Relaxed structures: MnPS3

A uniaxial stress strained MnPS3 along [010]. Positive strain is tensile. Indices refer to the conventional cell of the ordered crystal (C2/m). The atoms and the rest of the lattice relaxed, so that the only stress is the imposed one.

MnPS3 (C2/m), +0.75% uniaxial strain along [010], spin-polarized, relaxed in r2SCAN+rVV10 (VASP):
{"group": "C2/m", "cell": {"a": 6.011, "b": 10.518, "c": 6.759, "beta": 106.95}, "sites": [["Mn", "4g", 0, 0.3318, 0], ["P", "4i", 0.0556, 0, 0.1697], ["S", "4i", 0.2451, 0, 0.7523], ["S", "8j", 0.2439, 0.1617, 0.2502]]}

MnPS3 (C2/m), +1.5% uniaxial strain along [010], spin-polarized, relaxed in r2SCAN+rVV10 (VASP):
{"group": "C2/m", "cell": {"a": 5.998, "b": 10.596, "c": 6.749, "beta": 106.85}, "sites": [["Mn", "4g", 0, 0.332, 0], ["P", "4i", 0.0553, 0, 0.1698], ["S", "4i", 0.2462, 0, 0.7523], ["S", "8j", 0.2431, 0.161, 0.2498]]}

MnPS3 (C2/m), +2.25% uniaxial strain along [010], spin-polarized, relaxed in r2SCAN+rVV10 (VASP):
{"group": "C2/m", "cell": {"a": 5.985, "b": 10.674, "c": 6.738, "beta": 106.73}, "sites": [["Mn", "4g", 0, 0.3319, 0], ["P", "4i", 0.0549, 0, 0.1698], ["S", "4i", 0.2475, 0, 0.7523], ["S", "8j", 0.2422, 0.1603, 0.2495]]}

MnPS3 (C2/m), +2.25% uniaxial strain along [010], spin-polarized, relaxed in rev-vdW-DF2 (VASP):
{"group": "C2/m", "cell": {"a": 5.95, "b": 10.627, "c": 6.659, "beta": 106.77}, "sites": [["Mn", "4g", 0, 0.3296, 0], ["P", "4i", 0.0552, 0, 0.1731], ["S", "4i", 0.2464, 0.5, 0.2487], ["S", "8j", 0.2456, 0.1628, 0.2521]]}

MnPS3 (C2/m), +2.25% uniaxial strain along [010], other dimensions held, spin-polarized, relaxed in r2SCAN+rVV10 (VASP):
{"group": "C2/m", "cell": {"a": 6.022, "b": 10.674, "c": 6.769, "beta": 107.02}, "sites": [["Mn", "4g", 0, 0.3323, 0], ["P", "4i", 0.0557, 0, 0.1693], ["S", "4i", 0.2449, 0, 0.7533], ["S", "8j", 0.2429, 0.1602, 0.2484]]}

MnPS3 (C2/m), +2.25% uniaxial strain along [010], other dimensions held, spin-polarized, relaxed in rev-vdW-DF2 (VASP):
{"group": "C2/m", "cell": {"a": 5.992, "b": 10.627, "c": 6.685, "beta": 107.19}, "sites": [["Mn", "4g", 0, 0.3304, 0], ["P", "4i", 0.0565, 0, 0.1727], ["S", "4i", 0.2497, 0.5, 0.2481], ["S", "8j", 0.2465, 0.1628, 0.2512]]}
